Relaxed structures: GeSi4C

One point defect at a time was put into GeSi4C: Si vacancy (site 2 of 4); Ge vacancy; C interstitial. The perfect cell has 24 atoms. Its lattice was held, and the atoms relaxed.

GeSi4C (P3m1), relaxed in r2SCAN (VASP):
{"group": "P3m1", "cell": {"a": 3.656, "c": 9.017}, "sites": [["C", "1c", "2/3", "1/3", 0.9277], ["Ge", "1b", "1/3", "2/3", 0.8586], ["Si", "1a", 0, 0, 0.2368], ["Si", "1a", 0, 0, 0.4965], ["Si", "1b", "1/3", "2/3", 0.5922], ["Si", "1c", "2/3", "1/3", 0.1383]]}

A neutral Si vacancy (site 2 of 4) in GeSi4C (P3m1), 24-atom cell, relaxed in r2SCAN (VASP):
{"group": "P3m1", "cell": {"a": 7.312, "c": 9.017}, "sites": [["C", "1a", 0, 0, 0.0989], ["C", "3d", 0.5016, 0.0031, 0.0706], ["Ge", "1c", "2/3", "1/3", 0.1396], ["Ge", "3d", 0.1634, 0.3267, 0.1378], ["Si", "1b", "1/3", "2/3", 0.5033], ["Si", "1b", "1/3", "2/3", 0.7626], ["Si", "1c", "2/3", "1/3", 0.4074], ["Si", "3d", 0.0004, 0.5002, 0.8611], ["Si", "3d", 0.1669, 0.3339, 0.4062], ["Si", "3d", 0.3178, 0.1589, 0.7628], ["Si", "3d", 0.3324, 0.1662, 0.5031]]}

A neutral Si vacancy (site 2 of 4) in GeSi4C (P3m1), 24-atom cell, relaxed in PBEsol (VASP):
{"group": "P3m1", "cell": {"a": 7.288, "c": 9.028}, "sites": [["C", "1a", 0, 0, 0.0936], ["C", "3d", 0.5016, 0.0033, 0.0693], ["Ge", "1c", "2/3", "1/3", 0.1403], ["Ge", "3d", 0.1635, 0.327, 0.1343], ["Si", "1b", "1/3", "2/3", 0.5028], ["Si", "1b", "1/3", "2/3", 0.7623], ["Si", "1c", "2/3", "1/3", 0.411], ["Si", "3d", 0.1661, 0.3321, 0.4036], ["Si", "3d", 0.2896, 0.1448, 0.7686], ["Si", "3d", 0.3304, 0.1652, 0.5078], ["Si", "3d", 0.5021, 0.0042, 0.8587]]}

A neutral Ge vacancy in GeSi4C (P3m1), 24-atom cell, relaxed in r2SCAN (VASP):
{"group": "P3m1", "cell": {"a": 7.312, "c": 9.017}, "sites": [["C", "1b", "1/3", "2/3", 0.0729], ["C", "3d", 0.3991, 0.1995, 0.0684], ["Ge", "3d", 0.5034, 0.0068, 0.1477], ["Si", "1a", 0, 0, 0.3757], ["Si", "1b", "1/3", "2/3", 0.8645], ["Si", "1c", "2/3", "1/3", 0.4948], ["Si", "1c", "2/3", "1/3", 0.7514], ["Si", "3d", 0.0072, 0.5036, 0.4133], ["Si", "3d", 0.1586, 0.3171, 0.5026], ["Si", "3d", 0.1668, 0.3336, 0.7654], ["Si", "3d", 0.3372, 0.1686, 0.8695]]}

A neutral Ge vacancy in GeSi4C (P3m1), 24-atom cell, relaxed in PBEsol (VASP):
{"group": "P3m1", "cell": {"a": 7.288, "c": 9.028}, "sites": [["C", "1c", "2/3", "1/3", 0.0734], ["C", "3d", 0.134, 0.2681, 0.0705], ["Ge", "3d", 0.3274, 0.1637, 0.1478], ["Si", "1a", 0, 0, 0.4939], ["Si", "1a", 0, 0, 0.751], ["Si", "1b", "1/3", "2/3", 0.3623], ["Si", "1c", "2/3", "1/3", 0.8647], ["Si", "3d", 0.0008, 0.5004, 0.7648], ["Si", "3d", 0.0232, 0.5116, 0.5027], ["Si", "3d", 0.1647, 0.3293, 0.8719], ["Si", "3d", 0.3434, 0.1717, 0.4136]]}

A neutral C interstitial in GeSi4C (P3m1), 24-atom cell, relaxed in r2SCAN (VASP):
25
Lattice="7.3115 0 0 -3.6558 6.332 0 0 0 9.0173" pbc="T T T"
C 0.568 1.783 0.314
C 3.67 2.085 0.655
C -1.798 5.278 0.655
C 1.806 5.289 0.674
C -0.464 2.379 0.973
Ge 2.042 0.932 1.234
Ge 3.645 4.228 1.253
Ge 5.301 1.097 1.367
Ge -0.127 4.359 1.367
Si 1.826 1.057 3.635
Si 3.737 4.175 3.621
Si 5.46 1.027 3.743
Si 0.012 4.256 3.743
Si 1.887 3.182 4.462
Si 3.672 6.273 4.462
Si 3.618 0.022 4.605
Si -1.78 3.139 4.594
Si 2.011 3.203 6.791
Si 3.716 6.155 6.791
Si -1.672 3.076 6.947
Si 0.02 6.32 6.913
Si 0.262 1.96 7.515
Si 3.756 2.09 7.784
Si -1.759 5.201 7.784
Si 1.842 5.268 7.792

A neutral C interstitial in GeSi4C (P3m1), 24-atom cell, relaxed in PBEsol (VASP):
25
Lattice="7.2881 0 0 -3.644 6.3117 0 0 0 9.0278" pbc="T T T"
C 0.58 1.769 0.309
C 3.658 2.082 0.665
C -1.796 5.259 0.665
C 1.787 5.28 0.693
C -0.465 2.373 0.949
Ge 2.046 0.923 1.236
Ge 3.635 4.213 1.241
Ge 5.285 1.092 1.363
Ge -0.125 4.345 1.363
Si 1.801 1.064 3.63
Si 3.74 4.152 3.608
Si 5.432 1.026 3.74
Si 0.006 4.251 3.74
Si 1.882 3.186 4.466
Si 3.648 6.244 4.466
Si 3.586 0.034 4.613
Si -1.77 3.126 4.621
Si 2.03 3.219 6.79
Si 3.693 6.1 6.79
Si 3.642 0.001 6.918
Si -1.636 3.049 6.971
Si 0.301 1.93 7.515
Si 3.751 2.094 7.808
Si -1.76 5.172 7.808
Si 1.812 5.266 7.821
